Relaxed structures: ZrSn2Se6

One point defect at a time was put into a sheet of ZrSn2Se6: Se-on-Sn antisite; Zr-on-Sn antisite. The perfect cell has 36 atoms. Its lattice was held, and the atoms relaxed.

A sheet of ZrSn2Se6, relaxed in HSE06:
36
Lattice="13.272 0 0 -6.636 11.4939 0 0 0 16.1959" pbc="T T F"
Se 2.227 0 6.534
Se 8.863 0 6.534
Se -1.114 1.929 6.534
Se 5.522 1.929 6.534
Se 2.204 3.818 6.534
Se 8.84 3.818 6.534
Se -1.091 5.747 6.534
Se 5.545 5.747 6.534
Se -4.432 7.676 6.534
Se 2.204 7.676 6.534
Se -1.114 9.565 6.534
Se 5.522 9.565 6.534
Zr 0 0 8.098
Zr 6.636 0 8.098
Sn 3.318 1.916 8.098
Sn 9.954 1.916 8.098
Sn 0 3.831 8.098
Sn 6.636 3.831 8.098
Zr -3.318 5.747 8.098
Zr 3.318 5.747 8.098
Sn 0 7.663 8.098
Sn 6.636 7.663 8.098
Sn -3.318 9.578 8.098
Sn 3.318 9.578 8.098
Se 4.409 0 9.662
Se 11.045 0 9.662
Se 1.114 1.929 9.662
Se 7.75 1.929 9.662
Se -2.204 3.818 9.662
Se 4.432 3.818 9.662
Se 1.091 5.747 9.662
Se 7.727 5.747 9.662
Se -2.204 7.676 9.662
Se 4.432 7.676 9.662
Se -5.522 9.565 9.662
Se 1.114 9.565 9.662

A sheet of ZrSn2Se6, relaxed in PBEsol:
36
Lattice="13.1787 0 0 -6.5894 11.4131 0 0 0 16.1959" pbc="T T F"
Se 2.198 0 6.514
Se 8.787 0 6.514
Se -1.099 1.903 6.514
Se 5.491 1.903 6.514
Se 2.196 3.803 6.514
Se 8.785 3.803 6.514
Se -1.097 5.707 6.514
Se 5.492 5.707 6.514
Se -4.393 7.61 6.514
Se 2.196 7.61 6.514
Se -1.099 9.51 6.514
Se 5.491 9.51 6.514
Zr 0 0 8.098
Zr 6.589 0 8.098
Sn 3.295 1.902 8.098
Sn 9.884 1.902 8.098
Sn 0 3.804 8.098
Sn 6.589 3.804 8.098
Zr -3.295 5.707 8.098
Zr 3.295 5.707 8.098
Sn 0 7.609 8.098
Sn 6.589 7.609 8.098
Sn -3.295 9.511 8.098
Sn 3.295 9.511 8.098
Se 4.392 0 9.681
Se 10.981 0 9.681
Se 1.099 1.903 9.681
Se 7.688 1.903 9.681
Se -2.196 3.803 9.681
Se 4.393 3.803 9.681
Se 1.097 5.707 9.681
Se 7.686 5.707 9.681
Se -2.196 7.61 9.681
Se 4.393 7.61 9.681
Se -5.491 9.51 9.681
Se 1.099 9.51 9.681

A neutral Se-on-Sn antisite in a sheet of ZrSn2Se6, 36-atom cell, relaxed in HSE06:
36
Lattice="13.272 0 0 -6.636 11.4939 0 0 0 16.1959" pbc="T T F"
Se 2.233 -0.001 6.536
Se 8.87 0.013 6.536
Se 5.508 1.929 6.536
Se 8.837 3.814 6.536
Se 5.536 5.743 6.532
Se -4.423 7.67 6.532
Se 2.202 7.681 6.536
Se -1.106 9.553 6.536
Se 5.524 9.575 6.532
Se -1.065 1.971 6.572
Se 2.144 3.839 6.572
Se -1.078 5.684 6.572
Zr 0 0.01 8.098
Zr 6.636 0 8.098
Sn 3.306 1.923 8.098
Sn 9.966 1.923 8.098
Se 0 3.831 8.098
Sn 6.636 3.834 8.098
Zr -3.309 5.742 8.098
Zr 3.309 5.742 8.098
Sn 0 7.649 8.098
Sn 6.636 7.663 8.098
Sn -3.32 9.577 8.098
Sn 3.32 9.577 8.098
Se 1.065 1.971 9.623
Se -2.144 3.839 9.623
Se 1.078 5.684 9.623
Se 4.402 0.013 9.66
Se 11.039 -0.001 9.66
Se 7.764 1.929 9.66
Se 4.435 3.814 9.66
Se 7.736 5.743 9.664
Se -2.202 7.681 9.66
Se 4.423 7.67 9.664
Se -5.524 9.575 9.664
Se 1.106 9.553 9.66

A neutral Se-on-Sn antisite in a sheet of ZrSn2Se6, 36-atom cell, relaxed in PBEsol:
36
Lattice="13.1787 0 0 -6.5894 11.4131 0 0 0 16.1959" pbc="T T F"
Se 8.795 0.03 6.518
Se 5.461 1.895 6.518
Se 8.776 3.802 6.517
Se 5.487 5.696 6.507
Se -4.382 7.61 6.507
Se 2.199 7.618 6.517
Se -1.077 9.488 6.518
Se 5.484 9.52 6.507
Se -4.386 11.406 6.517
Se -1.034 1.95 6.56
Se 2.123 3.836 6.56
Se -1.089 5.627 6.56
Zr 6.589 0 8.098
Sn 3.266 1.919 8.098
Sn 9.913 1.919 8.098
Se 0 3.804 8.098
Sn 6.589 3.792 8.098
Zr 3.309 5.715 8.098
Zr 9.87 5.715 8.098
Sn 0 7.575 8.098
Sn 6.589 7.609 8.098
Sn -3.284 9.517 8.098
Sn 3.284 9.517 8.098
Zr 6.589 11.397 8.098
Se 1.034 1.95 9.636
Se -2.123 3.836 9.636
Se 1.089 5.627 9.636
Se 4.383 0.03 9.678
Se 7.718 1.895 9.678
Se 4.402 3.802 9.679
Se 7.692 5.696 9.689
Se -2.199 7.618 9.679
Se 4.382 7.61 9.689
Se -5.484 9.52 9.689
Se 1.077 9.488 9.678
Se 4.386 11.406 9.679

A neutral Se-on-Sn antisite in a sheet of ZrSn2Se6, 36-atom cell, relaxed in r2SCAN:
36
Lattice="13.3256 0 0 -6.6628 11.5403 0 0 0 16.1959" pbc="T T F"
Se 8.904 0.013 6.531
Se 5.531 1.934 6.531
Se 8.873 3.832 6.53
Se 5.558 5.766 6.526
Se -4.441 7.7 6.526
Se 2.214 7.71 6.53
Se -1.109 9.593 6.531
Se 5.546 9.614 6.526
Se -4.424 11.538 6.53
Se -1.073 1.968 6.562
Se 2.164 3.856 6.562
Se -1.09 5.716 6.562
Zr 0 0.003 8.098
Zr 6.663 0 8.098
Sn 3.318 1.931 8.098
Sn 10.008 1.931 8.098
Se 0 3.847 8.098
Sn 6.663 3.848 8.098
Zr -3.328 5.768 8.098
Zr 3.328 5.768 8.098
Sn 0 7.678 8.098
Sn 6.663 7.694 8.098
Sn -3.332 9.616 8.098
Sn 3.332 9.616 8.098
Se 1.073 1.968 9.634
Se -2.164 3.856 9.634
Se 1.09 5.716 9.634
Se 4.422 0.013 9.664
Se 7.794 1.934 9.664
Se 4.453 3.832 9.666
Se 7.768 5.766 9.67
Se -2.214 7.71 9.666
Se 4.441 7.7 9.67
Se -5.546 9.614 9.67
Se 1.109 9.593 9.664
Se 4.424 11.538 9.666

A neutral Zr-on-Sn antisite in a sheet of ZrSn2Se6, 36-atom cell, relaxed in HSE06:
36
Lattice="13.272 0 0 -6.636 11.4939 0 0 0 16.1959" pbc="T T F"
Se 2.237 0.024 6.536
Se -1.084 1.926 6.524
Se 5.538 1.935 6.533
Se 2.192 3.845 6.524
Se 8.856 3.797 6.536
Se -1.108 5.723 6.524
Se 5.53 5.75 6.547
Se 2.178 7.672 6.536
Se 8.846 7.661 6.547
Se -1.127 9.576 6.533
Se 5.533 9.577 6.547
Se 2.225 11.477 6.533
Zr 6.636 0 8.098
Zr 0 0.071 8.098
Sn 3.342 1.902 8.098
Sn 9.93 1.902 8.098
Zr 0 3.831 8.098
Sn 6.636 3.852 8.098
Zr -3.256 5.711 8.098
Zr 3.256 5.711 8.098
Sn 0 7.69 8.098
Sn 6.636 7.663 8.098
Sn -3.336 9.568 8.098
Sn 3.336 9.568 8.098
Se 7.742 5.75 9.649
Se 4.426 7.661 9.649
Se 7.739 9.577 9.649
Se 11.035 0.024 9.66
Se 1.084 1.926 9.672
Se 7.734 1.935 9.663
Se -2.192 3.845 9.672
Se 4.416 3.797 9.66
Se 1.108 5.723 9.672
Se -2.178 7.672 9.66
Se 1.127 9.576 9.663
Se -2.225 11.477 9.663

A neutral Zr-on-Sn antisite in a sheet of ZrSn2Se6, 36-atom cell, relaxed in PBEsol:
36
Lattice="13.1787 0 0 -6.5894 11.4131 0 0 0 16.1959" pbc="T T F"
Se 2.205 0.016 6.517
Se -1.057 1.921 6.503
Se 5.498 1.904 6.514
Se 2.16 3.831 6.503
Se 8.796 3.789 6.517
Se -1.103 5.661 6.503
Se 5.467 5.709 6.533
Se 2.179 7.608 6.517
Se 8.796 7.586 6.533
Se -1.104 9.516 6.514
Se 5.506 9.531 6.533
Se 2.195 11.406 6.514
Zr 6.589 0 8.098
Zr 0 0.094 8.098
Sn 3.315 1.89 8.098
Sn 9.863 1.89 8.098
Zr 0 3.804 8.098
Sn 6.589 3.828 8.098
Zr -3.214 5.66 8.098
Zr 3.214 5.66 8.098
Sn 0 7.633 8.098
Sn 6.589 7.609 8.098
Sn -3.315 9.499 8.098
Sn 3.315 9.499 8.098
Se 10.974 0.016 9.679
Se 1.057 1.921 9.692
Se 7.681 1.904 9.682
Se -2.16 3.831 9.692
Se 4.383 3.789 9.679
Se 1.103 5.661 9.692
Se 7.712 5.709 9.663
Se -2.179 7.608 9.679
Se 4.383 7.586 9.663
Se 1.104 9.516 9.682
Se 7.673 9.531 9.663
Se -2.195 11.406 9.682

A neutral Zr-on-Sn antisite in a sheet of ZrSn2Se6, 36-atom cell, relaxed in r2SCAN:
36
Lattice="13.3256 0 0 -6.6628 11.5403 0 0 0 16.1959" pbc="T T F"
Se 2.243 0.02 6.531
Se -1.092 1.935 6.525
Se 5.561 1.94 6.528
Se 8.89 3.818 6.531
Se 2.202 3.857 6.525
Se -1.11 5.748 6.525
Se 5.549 5.774 6.541
Se 2.193 7.703 6.531
Se 8.882 7.689 6.541
Se -1.129 9.616 6.528
Se 5.558 9.617 6.541
Se 2.231 11.524 6.528
Zr 6.663 0 8.098
Zr 0 0.069 8.098
Sn 3.357 1.908 8.098
Sn 9.968 1.908 8.098
Zr 0 3.847 8.098
Sn 6.663 3.869 8.098
Zr -3.272 5.736 8.098
Zr 3.272 5.736 8.098
Sn 0 7.723 8.098
Sn 6.663 7.694 8.098
Sn -3.351 9.606 8.098
Sn 3.351 9.606 8.098
Se 11.083 0.02 9.665
Se 1.092 1.935 9.671
Se 7.764 1.94 9.668
Se 4.436 3.818 9.665
Se -2.202 3.857 9.671
Se 1.11 5.748 9.671
Se 7.776 5.774 9.655
Se -2.193 7.703 9.665
Se 4.444 7.689 9.655
Se 1.129 9.616 9.668
Se 7.768 9.617 9.655
Se -2.231 11.524 9.668
